Relaxed structures: GaAlB2P4

One point defect at a time was put into GaAlB2P4: B vacancy (site 1 of 2); P vacancy (site 3 of 4); P-on-Ga antisite. The perfect cell has 32 atoms. Its lattice was held, and the atoms relaxed.

GaAlB2P4 (Cm), relaxed in PBEsol:
{"group": "Cm", "cell": {"a": 11.555, "b": 3.476, "c": 6.237, "beta": 98.96}, "sites": [["Al", "2a", 0.2463, 0.5, 0.2458], ["B", "2a", 0.2546, 0, 0.7682], ["B", "2a", 0.4956, 0.5, 0.977], ["Ga", "2a", 0.005, 0.5, 0.5008], ["P", "2a", 0.043, 0.5, 0.1411], ["P", "2a", 0.0805, 0, 0.722], ["P", "2a", 0.3031, 0, 0.4799], ["P", "2a", 0.3217, 0.5, 0.9152]]}

GaAlB2P4 (Cm), relaxed in r2SCAN+D3(BJ):
{"group": "Cm", "cell": {"a": 11.559, "b": 3.48, "c": 6.226, "beta": 99.01}, "sites": [["Al", "2a", 0.2463, 0.5, 0.2459], ["B", "2a", 0.2545, 0, 0.7667], ["B", "2a", 0.4957, 0.5, 0.9779], ["Ga", "2a", 0.0047, 0.5, 0.5016], ["P", "2a", 0.0439, 0.5, 0.1435], ["P", "2a", 0.0799, 0, 0.721], ["P", "2a", 0.3033, 0, 0.4775], ["P", "2a", 0.3215, 0.5, 0.9161]]}

A neutral B vacancy (site 1 of 2) in GaAlB2P4 (Cm), 32-atom cell, spin-polarized, relaxed in r2SCAN:
31
Lattice="-5.8046 -5.2464 -0.0358 -4.7861 1.7488 -6.2021 6.823 -1.7488 -6.1304" pbc="T T T"
B -1.152 -3.49 -10.913
P 0.756 -0.009 -10.733
Ga -4.33 -3.547 -9.356
Ga 1.486 -1.699 -9.294
P -2.03 -3.507 -9.148
P -2.055 -0.006 -9.125
Al -7.375 -3.495 -7.765
Al -1.534 -5.234 -7.674
Al -1.599 -1.758 -7.701
P -5.135 -3.54 -7.109
P 0.649 -1.704 -7.067
P 0.678 -5.148 -6.993
P -5.128 -0.089 -7.008
B -4.769 -5.243 -6.067
B 1.029 -3.433 -6.056
B -4.767 -1.816 -6.089
P -2.814 -5.248 -5.673
P -8.492 -3.503 -5.735
P -2.801 -1.768 -5.671
P 2.986 -3.477 -5.641
B -2.182 -3.5 -4.741
B 3.581 -1.75 -4.697
B -2.167 -0.009 -4.735
P -0.203 -3.489 -4.469
P -5.991 -1.75 -4.503
P -0.187 -0.006 -4.427
Ga -5.37 -3.474 -3.067
P -3.05 -3.485 -2.969
Ga 0.417 -1.777 -3.019
P -3.023 0.009 -2.955
Al -2.56 -1.751 -1.506

A neutral B vacancy (site 1 of 2) in GaAlB2P4 (Cm), 32-atom cell, spin-polarized, relaxed in PBEsol:
31
Lattice="-5.7774 -5.2142 -0.0379 -4.766 1.7381 -6.1919 6.7888 -1.7381 -6.1161" pbc="T T T"
B -1.164 -3.471 -10.917
P 0.771 -0.011 -10.793
Ga -4.32 -3.559 -9.323
Ga 1.458 -1.66 -9.266
P -2.015 -3.492 -9.149
P -2.047 0 -9.125
Al -1.506 -5.21 -7.653
Al -7.355 -3.475 -7.723
Al -1.602 -1.747 -7.683
P -5.107 -3.513 -7.081
P 0.648 -1.699 -7.035
P -5.06 -0.036 -6.954
P 0.716 -5.162 -6.943
B -4.748 -1.795 -6.071
B -4.749 -5.211 -6.046
B 1.028 -3.421 -6.039
P -2.801 -5.22 -5.657
P -8.562 -3.483 -5.744
P -2.794 -1.758 -5.65
P 2.972 -3.456 -5.624
B -2.168 -3.488 -4.741
B 3.573 -1.739 -4.687
B -2.172 -0.002 -4.748
P -0.204 -3.482 -4.469
P -5.986 -1.73 -4.515
P -0.202 0.001 -4.43
Ga -5.347 -3.439 -3.052
P -3.022 -3.463 -2.974
Ga 0.408 -1.772 -3.003
P -3.013 0.009 -2.97
Al -2.522 -1.731 -1.496

A neutral B vacancy (site 1 of 2) in GaAlB2P4 (Cm), 32-atom cell, spin-polarized, relaxed in r2SCAN+D3(BJ):
31
Lattice="-5.7795 -5.2206 -0.036 -4.7658 1.7402 -6.179 6.7932 -1.7402 -6.107" pbc="T T T"
B -1.152 -3.475 -10.879
P 0.762 -0.01 -10.718
Ga -4.312 -3.54 -9.317
Ga 1.474 -1.683 -9.256
P -2.02 -3.493 -9.116
P -2.047 -0.005 -9.095
Al -7.346 -3.478 -7.731
Al -1.595 -1.749 -7.672
Al -1.522 -5.212 -7.643
P -5.113 -3.52 -7.082
P 0.684 -5.138 -6.956
P 0.646 -1.698 -7.038
P -5.097 -0.068 -6.968
B -4.747 -1.802 -6.063
B -4.749 -5.217 -6.042
B 1.026 -3.419 -6.032
P -2.801 -5.223 -5.652
P -8.484 -3.487 -5.723
P 2.974 -3.461 -5.62
P -2.79 -1.759 -5.649
B -2.171 -3.484 -4.726
B 3.571 -1.742 -4.68
B -2.163 -0.008 -4.723
P -0.202 -3.475 -4.45
P -5.971 -1.741 -4.487
P -0.19 -0.004 -4.412
Ga -5.346 -3.456 -3.05
P -3.033 -3.466 -2.958
Ga 0.415 -1.767 -3.002
P -3.013 0.009 -2.948
Al -2.543 -1.738 -1.498

A neutral P vacancy (site 3 of 4) in GaAlB2P4 (Cm), 32-atom cell, relaxed in r2SCAN:
31
Lattice="-5.8046 -5.2464 -0.0358 -4.7861 1.7488 -6.2021 6.823 -1.7488 -6.1304" pbc="T T T"
B -1.088 -3.34 -11.013
P 0.789 0.013 -10.654
Ga -4.428 -3.475 -9.272
P -2.047 -3.459 -9.262
Ga 1.568 -1.71 -9.29
P -1.955 0.225 -9.1
Al -1.564 -5.231 -7.828
Al -1.584 -1.676 -7.802
P 0.709 -5.254 -7.123
P 0.67 -1.737 -7.116
P -5.112 -0.006 -7.131
P -5.357 -3.495 -7.03
B 6.461 -1.746 -6.18
B -4.725 -5.242 -6.109
B 1.068 -3.487 -6.065
B -4.739 -1.77 -6.06
Al -7.731 -3.5 -6.034
P -2.76 -5.242 -5.764
P 3.046 -3.424 -5.697
P -2.764 -1.833 -5.741
B -2.064 -0.176 -4.889
B -2.17 -3.545 -4.776
B 3.581 -1.693 -4.724
P -0.18 -3.492 -4.497
P -5.954 -1.701 -4.481
P -0.131 -0.076 -4.493
Ga -5.263 -3.532 -3.207
Ga 0.575 -1.78 -3.112
P -2.941 -0.015 -3.123
P -2.977 -3.722 -2.965
Al -2.608 -1.826 -1.651

A neutral P vacancy (site 3 of 4) in GaAlB2P4 (Cm), 32-atom cell, relaxed in PBEsol:
31
Lattice="-5.7774 -5.2142 -0.0379 -4.766 1.7381 -6.1919 6.7888 -1.7381 -6.1161" pbc="T T T"
B -1.092 -3.304 -10.985
P 0.79 0.014 -10.65
P -2.043 -3.416 -9.251
Ga 1.554 -1.696 -9.264
Ga -4.422 -3.458 -9.241
P -1.926 0.298 -9.087
Al -1.544 -5.193 -7.818
Al -1.591 -1.633 -7.782
P 0.726 -5.215 -7.102
P 0.666 -1.724 -7.089
P -5.075 -0.02 -7.112
P -5.365 -3.478 -7.012
B 6.492 -1.738 -6.159
B -4.711 -5.209 -6.102
B 1.064 -3.464 -6.057
B -4.731 -1.766 -6.056
Al -7.774 -3.477 -6.017
P -2.751 -5.206 -5.76
P 3.029 -3.388 -5.675
P -2.768 -1.84 -5.722
B -2.065 -0.195 -4.882
B -2.159 -3.534 -4.776
B 3.573 -1.667 -4.725
P -0.182 -3.473 -4.5
P -5.937 -1.691 -4.483
P -0.144 -0.081 -4.495
Ga -5.241 -3.51 -3.204
Ga 0.581 -1.778 -3.102
P -2.92 -0.028 -3.124
P -2.947 -3.765 -2.964
Al -2.591 -1.839 -1.643

A neutral P vacancy (site 3 of 4) in GaAlB2P4 (Cm), 32-atom cell, relaxed in r2SCAN+D3(BJ):
31
Lattice="-5.7795 -5.2206 -0.036 -4.7658 1.7402 -6.179 6.7932 -1.7402 -6.107" pbc="T T T"
B -1.087 -3.326 -10.978
P 0.79 0.013 -10.613
Ga 1.559 -1.703 -9.252
Ga -4.409 -3.459 -9.231
P -2.039 -3.441 -9.23
P -1.944 0.238 -9.058
Al -1.554 -5.205 -7.798
Al -1.581 -1.667 -7.772
P 0.71 -5.225 -7.094
P 0.666 -1.729 -7.087
P -5.086 -0.009 -7.103
P -5.342 -3.479 -7.007
B 6.451 -1.737 -6.152
B -4.706 -5.216 -6.087
Al -7.715 -3.483 -6.037
B 1.064 -3.469 -6.043
B -4.722 -1.764 -6.04
P -2.748 -5.215 -5.742
P 3.033 -3.403 -5.674
P -2.755 -1.83 -5.719
B -2.06 -0.173 -4.879
B -2.16 -3.531 -4.755
B 3.568 -1.68 -4.704
P -0.178 -3.475 -4.478
P -5.932 -1.694 -4.466
P -0.135 -0.075 -4.478
Ga -5.241 -3.514 -3.193
Ga 0.573 -1.771 -3.097
P -2.928 -0.015 -3.116
P -2.961 -3.715 -2.946
Al -2.595 -1.816 -1.643

A neutral P-on-Ga antisite in GaAlB2P4 (Cm), 32-atom cell, relaxed in r2SCAN:
32
Lattice="-5.8046 -5.2464 -0.0358 -4.7861 1.7488 -6.2021 6.823 -1.7488 -6.1304" pbc="T T T"
B -3.767 -5.25 -12.109
B -1.13 -3.514 -10.904
P 0.822 -0.052 -10.529
Ga -4.295 -3.499 -9.302
Ga 1.539 -1.822 -9.225
P -1.963 -3.527 -9.114
P -2.027 0.006 -9.11
Al -7.487 -3.457 -7.751
Al -1.413 -5.252 -7.671
Al -1.538 -1.756 -7.718
P -5.173 -3.466 -7.155
P -5.209 0.042 -7.092
P 0.695 -1.819 -7.043
P 0.752 -5.242 -6.829
B -4.716 -5.266 -6.168
B -4.726 -1.712 -6.164
B 1.019 -3.51 -5.873
P -2.763 -5.247 -5.715
P -8.611 -3.521 -5.685
P -2.776 -1.735 -5.711
P 2.999 -3.486 -5.573
B -2.138 0.004 -4.76
B -2.25 -3.488 -4.745
B 3.638 -1.748 -4.672
P -5.925 -1.76 -4.6
P -0.119 0.007 -4.584
P -0.261 -3.447 -4.344
P -5.514 -3.505 -3.396
P -3.304 -3.489 -3.051
Ga 0.441 -1.671 -3.055
P -2.954 0.013 -2.955
Al -2.719 -1.772 -1.53

A neutral P-on-Ga antisite in GaAlB2P4 (Cm), 32-atom cell, relaxed in PBEsol:
32
Lattice="-5.7774 -5.2142 -0.0379 -4.766 1.7381 -6.1919 6.7888 -1.7381 -6.1161" pbc="T T T"
B 2.029 -0.016 -12.05
B -1.129 -3.49 -10.897
P 0.81 -0.051 -10.518
Ga -4.28 -3.477 -9.281
Ga 1.531 -1.815 -9.203
P -1.95 -3.506 -9.112
P -2.012 0.01 -9.106
Al -1.39 -5.22 -7.661
Al -7.46 -3.424 -7.736
Al -1.53 -1.743 -7.703
P -5.144 -3.445 -7.129
P -5.187 0.036 -7.064
P 0.702 -1.804 -7.014
P 0.786 -5.207 -6.823
B -4.689 -5.227 -6.158
B -4.702 -1.707 -6.147
B 1.012 -3.476 -5.853
P -2.748 -5.213 -5.704
P -8.574 -3.504 -5.671
P -2.767 -1.728 -5.696
P 2.977 -3.459 -5.55
B -2.125 -0.006 -4.765
B -2.25 -3.467 -4.743
B 3.62 -1.73 -4.673
P -5.912 -1.746 -4.599
P -0.126 -0.001 -4.584
P -0.277 -3.425 -4.34
P -5.534 -3.487 -3.357
P -3.313 -3.467 -3.062
Ga 0.435 -1.658 -3.041
P -2.924 0.01 -2.964
Al -2.721 -1.772 -1.526

A neutral P-on-Ga antisite in GaAlB2P4 (Cm), 32-atom cell, relaxed in r2SCAN+D3(BJ):
32
Lattice="-5.7795 -5.2206 -0.036 -4.7658 1.7402 -6.179 6.7932 -1.7402 -6.107" pbc="T T T"
B -3.75 -5.227 -12.064
B -1.125 -3.496 -10.866
P 0.818 -0.052 -10.489
Ga -4.276 -3.482 -9.265
Ga 1.533 -1.815 -9.188
P -1.954 -3.51 -9.082
P -2.018 0.007 -9.077
Al -7.456 -3.437 -7.721
Al -1.532 -1.747 -7.688
Al -1.402 -5.227 -7.643
P -5.151 -3.449 -7.127
P -5.188 0.042 -7.064
P 0.693 -1.81 -7.015
P 0.757 -5.215 -6.806
B -4.695 -5.24 -6.148
B -4.705 -1.704 -6.141
B 1.014 -3.489 -5.849
P -2.749 -5.221 -5.695
P -8.573 -3.505 -5.665
P -2.764 -1.728 -5.689
P 2.985 -3.467 -5.551
B -2.243 -3.471 -4.728
B 3.622 -1.737 -4.657
B -2.128 0.001 -4.746
P -5.902 -1.751 -4.583
P -0.119 0.005 -4.568
P -0.264 -3.429 -4.326
P -5.501 -3.489 -3.377
P -3.298 -3.472 -3.041
Ga 0.439 -1.661 -3.041
P -2.938 0.012 -2.946
Al -2.71 -1.766 -1.524
